Relaxed structures: Ca2MnSbO6

Shear strain was applied to Ca2MnSbO6 between [001] and [010]. The strain is the decrease of the right angle between them, in hundredths of a radian. Indices refer to the conventional cell of the ordered crystal (C2/m). Only the atoms relaxed in the strained cells.

Ca2MnSbO6 (C2/m), spin-polarized, not the ground state, relaxed in PBEsol:
{"group": "C2/m", "cell": {"a": 9.587, "b": 5.391, "c": 5.389, "beta": 122.59}, "sites": [["Ca", "4i", 0.2468, 0.5, 0.2245], ["Mn", "2a", 0, 0, 0], ["O", "4i", 0.2356, 0.5, 0.6373], ["O", "8j", 0.0567, 0.2447, 0.8127], ["Sb", "2d", 0, 0.5, 0.5]]}

Ca2MnSbO6 (C2/m), spin-polarized, not the ground state, relaxed in r2SCAN+rVV10:
{"group": "C2/m", "cell": {"a": 9.594, "b": 5.384, "c": 5.389, "beta": 122.82}, "sites": [["Ca", "4i", 0.2474, 0.5, 0.227], ["Mn", "2a", 0, 0, 0], ["O", "4i", 0.2344, 0.5, 0.6384], ["O", "8j", 0.0548, 0.2459, 0.8091], ["Sb", "2d", 0, 0.5, 0.5]]}

Ca2MnSbO6 (C2/m), +1.2% shear strain between [001] and [010], spin-polarized, not the ground state, relaxed in HSE06:
{"group": "P-1", "cell": {"a": 5.367, "b": 5.388, "c": 5.524, "alpha": 118.82, "beta": 117.62, "gamma": 90.69}, "sites": [["Ca", "2i", 0.2252, 0.749, 0.4957], ["Mn", "1a", 0, 0, 0], ["O", "2i", 0.1885, 0.1893, 0.8875], ["O", "2i", 0.1925, 0.7006, 0.8924], ["O", "2i", 0.3672, 0.2712, 0.5401], ["Sb", "1e", 0.5, 0.5, 0]]}

Ca2MnSbO6 (C2/m), +1.2% shear strain between [001] and [010], spin-polarized, not the ground state, relaxed in PBEsol:
{"group": "P-1", "cell": {"a": 5.389, "b": 5.391, "c": 5.484, "alpha": 119.07, "beta": 117.7, "gamma": 90.69}, "sites": [["Ca", "2i", 0.2245, 0.7479, 0.4936], ["Mn", "1a", 0, 0, 0], ["O", "2i", 0.1855, 0.1864, 0.8837], ["O", "2i", 0.1891, 0.6996, 0.8892], ["O", "2i", 0.3627, 0.2656, 0.5288], ["Sb", "1e", 0.5, 0.5, 0]]}

Ca2MnSbO6 (C2/m), +1.2% shear strain between [001] and [010], spin-polarized, not the ground state, relaxed in r2SCAN:
{"group": "P-1", "cell": {"a": 5.393, "b": 5.398, "c": 5.509, "alpha": 118.96, "beta": 117.79, "gamma": 90.69}, "sites": [["Ca", "2i", 0.2262, 0.7485, 0.495], ["Mn", "1a", 0, 0, 0], ["O", "2i", 0.1886, 0.1893, 0.8873], ["O", "2i", 0.1926, 0.7003, 0.8926], ["O", "2i", 0.3634, 0.2684, 0.5342], ["Sb", "1e", 0.5, 0.5, 0]]}

Ca2MnSbO6 (C2/m), +1.2% shear strain between [001] and [010], spin-polarized, not the ground state, relaxed in r2SCAN+rVV10:
{"group": "P-1", "cell": {"a": 5.384, "b": 5.389, "c": 5.486, "alpha": 117.91, "beta": 119.02, "gamma": 90.69}, "sites": [["Ca", "2i", 0.2517, 0.773, 0.5052], ["Mn", "1a", 0, 0, 0], ["O", "2i", 0.1895, 0.1888, 0.8875], ["O", "2i", 0.2673, 0.3616, 0.5313], ["O", "2i", 0.2995, 0.8069, 0.1066], ["Sb", "1e", 0.5, 0.5, 0]]}

Ca2MnSbO6 (C2/m), +2.4% shear strain between [001] and [010], spin-polarized, not the ground state, relaxed in HSE06:
{"group": "P-1", "cell": {"a": 5.367, "b": 5.388, "c": 5.509, "alpha": 118.54, "beta": 117.32, "gamma": 91.38}, "sites": [["Ca", "2i", 0.2253, 0.7502, 0.4958], ["Mn", "1a", 0, 0, 0], ["O", "2i", 0.1865, 0.188, 0.885], ["O", "2i", 0.1945, 0.7016, 0.8947], ["O", "2i", 0.3673, 0.2721, 0.5401], ["Sb", "1e", 0.5, 0.5, 0]]}

Ca2MnSbO6 (C2/m), +2.4% shear strain between [001] and [010], spin-polarized, not the ground state, relaxed in PBEsol:
{"group": "P-1", "cell": {"a": 5.39, "b": 5.391, "c": 5.469, "alpha": 118.79, "beta": 117.41, "gamma": 91.38}, "sites": [["Ca", "2i", 0.2246, 0.7489, 0.4936], ["Mn", "1a", 0, 0, 0], ["O", "2i", 0.1836, 0.1847, 0.8809], ["O", "2i", 0.1909, 0.7007, 0.8919], ["O", "2i", 0.3628, 0.2669, 0.5287], ["Sb", "1e", 0.5, 0.5, 0]]}

Ca2MnSbO6 (C2/m), +2.4% shear strain between [001] and [010], spin-polarized, not the ground state, relaxed in r2SCAN:
{"group": "P-1", "cell": {"a": 5.394, "b": 5.399, "c": 5.494, "alpha": 118.68, "beta": 117.49, "gamma": 91.38}, "sites": [["Ca", "2i", 0.2262, 0.7496, 0.495], ["Mn", "1a", 0, 0, 0], ["O", "2i", 0.1865, 0.1877, 0.8845], ["O", "2i", 0.1947, 0.7014, 0.8952], ["O", "2i", 0.3635, 0.2697, 0.5341], ["Sb", "1e", 0.5, 0.5, 0]]}

Ca2MnSbO6 (C2/m), +2.4% shear strain between [001] and [010], spin-polarized, not the ground state, relaxed in r2SCAN+rVV10:
{"group": "P-1", "cell": {"a": 5.385, "b": 5.39, "c": 5.471, "alpha": 117.62, "beta": 118.74, "gamma": 91.38}, "sites": [["Ca", "2i", 0.2508, 0.7729, 0.5052], ["Mn", "1a", 0, 0, 0], ["O", "2i", 0.1877, 0.1867, 0.8845], ["O", "2i", 0.2689, 0.3617, 0.5312], ["O", "2i", 0.2983, 0.8047, 0.1038], ["Sb", "1e", 0.5, 0.5, 0]]}

Ca2MnSbO6 (C2/m), +3.6% shear strain between [001] and [010], spin-polarized, not the ground state, relaxed in HSE06:
{"group": "P-1", "cell": {"a": 5.368, "b": 5.389, "c": 5.494, "alpha": 118.26, "beta": 117.02, "gamma": 92.06}, "sites": [["Ca", "2i", 0.2254, 0.7515, 0.4958], ["Mn", "1a", 0, 0, 0], ["O", "2i", 0.1845, 0.1867, 0.8824], ["O", "2i", 0.1964, 0.7026, 0.8969], ["O", "2i", 0.3675, 0.2731, 0.54], ["Sb", "1e", 0.5, 0.5, 0]]}

Ca2MnSbO6 (C2/m), +3.6% shear strain between [001] and [010], spin-polarized, not the ground state, relaxed in PBEsol:
{"group": "P-1", "cell": {"a": 5.39, "b": 5.392, "c": 5.454, "alpha": 118.51, "beta": 117.11, "gamma": 92.06}, "sites": [["Ca", "2i", 0.2247, 0.7499, 0.4936], ["Mn", "1a", 0, 0, 0], ["O", "2i", 0.1818, 0.183, 0.878], ["O", "2i", 0.1928, 0.7016, 0.8944], ["O", "2i", 0.363, 0.2681, 0.5286], ["Sb", "1e", 0.5, 0.5, 0]]}

Ca2MnSbO6 (C2/m), +3.6% shear strain between [001] and [010], spin-polarized, not the ground state, relaxed in r2SCAN:
{"group": "P-1", "cell": {"a": 5.394, "b": 5.399, "c": 5.479, "alpha": 118.4, "beta": 117.2, "gamma": 92.06}, "sites": [["Ca", "2i", 0.2263, 0.7506, 0.495], ["Mn", "1a", 0, 0, 0], ["O", "2i", 0.1845, 0.1861, 0.8816], ["O", "2i", 0.1968, 0.7024, 0.8977], ["O", "2i", 0.3636, 0.271, 0.5339], ["Sb", "1e", 0.5, 0.5, 0]]}

Ca2MnSbO6 (C2/m), +3.6% shear strain between [001] and [010], spin-polarized, not the ground state, relaxed in r2SCAN+rVV10:
{"group": "P-1", "cell": {"a": 5.385, "b": 5.39, "c": 5.456, "alpha": 117.32, "beta": 118.45, "gamma": 92.06}, "sites": [["Ca", "2i", 0.2499, 0.7728, 0.5051], ["Mn", "1a", 0, 0, 0], ["O", "2i", 0.186, 0.1846, 0.8814], ["O", "2i", 0.2704, 0.3617, 0.531], ["O", "2i", 0.2973, 0.8025, 0.101], ["Sb", "1e", 0.5, 0.5, 0]]}
